Relaxed structures: TlInTe2

Hydrostatic pressure was applied to TlInTe2. The atoms and the lattice relaxed at each pressure.

TlInTe2 (I4/mcm), relaxed in r2SCAN (our DFT code):
{"group": "I4/mcm", "cell": {"a": 8.657, "c": 7.278}, "sites": [["In", "4b", 0, 0.5, 0.25], ["Te", "8h", 0.1772, 0.3228, 0.5], ["Tl", "4a", 0, 0, 0.25]]}

TlInTe2 (I4/mcm), relaxed in WC (GPAW):
{"group": "I4/mcm", "cell": {"a": 8.381, "c": 7.118}, "sites": [["In", "4b", 0, 0.5, 0.25], ["Te", "8h", 0.1851, 0.3149, 0.5], ["Tl", "4a", 0, 0, 0.25]]}

TlInTe2 (I4/mcm), relaxed in HSE06 (our DFT code):
{"group": "I4/mcm", "cell": {"a": 8.648, "c": 7.27}, "sites": [["In", "4b", 0, 0.5, 0.25], ["Te", "8h", 0.1766, 0.3234, 0.5], ["Tl", "4a", 0, 0, 0.25]]}

TlInTe2 (I4/mcm), at 1.5 GPa, relaxed in r2SCAN (our DFT code):
{"group": "I4/mcm", "cell": {"a": 8.466, "c": 7.192}, "sites": [["In", "4b", 0, 0.5, 0.25], ["Te", "8h", 0.1813, 0.3187, 0.5], ["Tl", "4a", 0, 0, 0.25]]}

TlInTe2 (I4/mcm), at 1.5 GPa, relaxed in PBEsol (our DFT code):
{"group": "I4/mcm", "cell": {"a": 8.242, "c": 7.055}, "sites": [["In", "4b", 0, 0.5, 0.25], ["Te", "8h", 0.1884, 0.3116, 0.5], ["Tl", "4a", 0, 0, 0.25]]}

TlInTe2 (I4/mcm), at 1.5 GPa, relaxed in WC (GPAW):
{"group": "I4/mcm", "cell": {"a": 8.226, "c": 7.044}, "sites": [["In", "4b", 0, 0.5, 0.25], ["Te", "8h", 0.1887, 0.3113, 0.5], ["Tl", "4a", 0, 0, 0.25]]}

TlInTe2 (I4/mcm), at 1.5 GPa, relaxed in HSE06 (our DFT code):
{"group": "I4/mcm", "cell": {"a": 8.438, "c": 7.176}, "sites": [["In", "4b", 0, 0.5, 0.25], ["Te", "8h", 0.1813, 0.3187, 0.5], ["Tl", "4a", 0, 0, 0.25]]}

TlInTe2 (I4/mcm), at 3 GPa, relaxed in r2SCAN (our DFT code):
{"group": "I4/mcm", "cell": {"a": 8.32, "c": 7.123}, "sites": [["In", "4b", 0, 0.5, 0.25], ["Te", "8h", 0.1845, 0.3155, 0.5], ["Tl", "4a", 0, 0, 0.25]]}

TlInTe2 (I4/mcm), at 3 GPa, relaxed in PBEsol (our DFT code):
{"group": "I4/mcm", "cell": {"a": 8.118, "c": 6.993}, "sites": [["In", "4b", 0, 0.5, 0.25], ["Te", "8h", 0.1913, 0.3087, 0.5], ["Tl", "4a", 0, 0, 0.25]]}

TlInTe2 (I4/mcm), at 3 GPa, relaxed in WC (GPAW):
{"group": "I4/mcm", "cell": {"a": 8.103, "c": 6.987}, "sites": [["In", "4b", 0, 0.5, 0.25], ["Te", "8h", 0.1916, 0.3084, 0.5], ["Tl", "4a", 0, 0, 0.25]]}

TlInTe2 (I4/mcm), at 3 GPa, relaxed in HSE06 (our DFT code):
{"group": "I4/mcm", "cell": {"a": 8.286, "c": 7.101}, "sites": [["In", "4b", 0, 0.5, 0.25], ["Te", "8h", 0.1848, 0.3152, 0.5], ["Tl", "4a", 0, 0, 0.25]]}

TlInTe2 (I4/mcm), at 4.5 GPa, relaxed in r2SCAN (our DFT code):
{"group": "I4/mcm", "cell": {"a": 8.203, "c": 7.065}, "sites": [["In", "4b", 0, 0.5, 0.25], ["Te", "8h", 0.187, 0.313, 0.5], ["Tl", "4a", 0, 0, 0.25]]}

TlInTe2 (I4/mcm), at 4.5 GPa, relaxed in PBEsol (our DFT code):
{"group": "I4/mcm", "cell": {"a": 8.0, "c": 6.952}, "sites": [["In", "4b", 0, 0.5, 0.25], ["Te", "8h", 0.1942, 0.3058, 0.5], ["Tl", "4a", 0, 0, 0.25]]}

TlInTe2 (I4/mcm), at 4.5 GPa, relaxed in WC (GPAW):
{"group": "I4/mcm", "cell": {"a": 7.994, "c": 6.943}, "sites": [["In", "4b", 0, 0.5, 0.25], ["Te", "8h", 0.1942, 0.3058, 0.5], ["Tl", "4a", 0, 0, 0.25]]}

TlInTe2 (I4/mcm), at 4.5 GPa, relaxed in HSE06 (our DFT code):
{"group": "I4/mcm", "cell": {"a": 8.166, "c": 7.039}, "sites": [["In", "4b", 0, 0.5, 0.25], ["Te", "8h", 0.1876, 0.3124, 0.5], ["Tl", "4a", 0, 0, 0.25]]}

TlInTe2 (I4/mcm), at 6 GPa, relaxed in r2SCAN (our DFT code):
{"group": "I4/mcm", "cell": {"a": 8.105, "c": 7.014}, "sites": [["In", "4b", 0, 0.5, 0.25], ["Te", "8h", 0.1892, 0.3108, 0.5], ["Tl", "4a", 0, 0, 0.25]]}

TlInTe2 (I4/mcm), at 6 GPa, relaxed in PBEsol (our DFT code):
{"group": "I4/mcm", "cell": {"a": 7.916, "c": 6.902}, "sites": [["In", "4b", 0, 0.5, 0.25], ["Te", "8h", 0.1963, 0.3037, 0.5], ["Tl", "4a", 0, 0, 0.25]]}

TlInTe2 (I4/mcm), at 6 GPa, relaxed in WC (GPAW):
{"group": "I4/mcm", "cell": {"a": 7.91, "c": 6.898}, "sites": [["In", "4b", 0, 0.5, 0.25], ["Te", "8h", 0.1962, 0.3038, 0.5], ["Tl", "4a", 0, 0, 0.25]]}

TlInTe2 (I4/mcm), at 6 GPa, relaxed in HSE06 (our DFT code):
{"group": "I4/mcm", "cell": {"a": 8.064, "c": 6.989}, "sites": [["In", "4b", 0, 0.5, 0.25], ["Te", "8h", 0.1899, 0.3101, 0.5], ["Tl", "4a", 0, 0, 0.25]]}
